ZnCuSTe (R3m)

This crystal was derived from CdCuSTe (R3m; itself made from CdS by substitution) by replacing Cd by Zn.

Method
PBE: plane-wave DFT (Quantum ESPRESSO), gave the structure
MACE-MPA-0: machine-learned potential, relaxed for itself

Computing times, on virtual CPUs of a shared Intel Xeon (Granite Rapids) server
Method | k-points | One run
PBE (Quantum ESPRESSO) | 11×11×11 | 1.8 min on 8 CPUs
r2SCAN (our DFT code) | 11×11×11 | not given
MACE-MPA-0 | n/a | under 1 s on 1 CPU
One run is the wall time to compute the 4-atom cell from scratch, at fixed geometry with those k-points, plus any analysis of its bands, orbitals and charges, which differs between methods.

The density of states is a broadened average over interpolated bands, and can be 20% or more from the value at the Fermi level itself. The formation energy's elemental references include the S8 molecule. The Fermi velocity is from interpolated bands, which at times puts it 10 to 20% too low.

Structure
data_ZnCuSTe
_symmetry_space_group_name_H-M 'R3m'
_symmetry_Int_Tables_number 160
_cell_length_a 3.889
_cell_length_b 3.889
_cell_length_c 20.784
_cell_angle_alpha 90
_cell_angle_beta 90
_cell_angle_gamma 120
loop_
_atom_site_label
_atom_site_fract_x
_atom_site_fract_y
_atom_site_fract_z
S1 0 0 0.3719
Cu1 0 0 0.0146
Zn1 0 0 0.4811
Te1 0 0 0.8824

Stability
At 0 K, MACE-MPA-0 finds no imaginary vibration in a supercell of 16 atoms.

Properties
Property | Method and value
Formation energy (eV/atom) | PBE gives −0.264, MACE-MPA-0 gives −0.288
Volume per atom (Å³) | PBE gives 22.68, MACE-MPA-0 gives 22.88
Bulk modulus (GPa) | MACE-MPA-0 gives 52
Density of states at E_F (states/eV per atom) | PBE gives 0.56
Mean Fermi velocity (10⁵ m/s) | PBE gives 4.2

It has no band gap in PBE, and the states at the Fermi level are mainly Te p, Cu d and S p.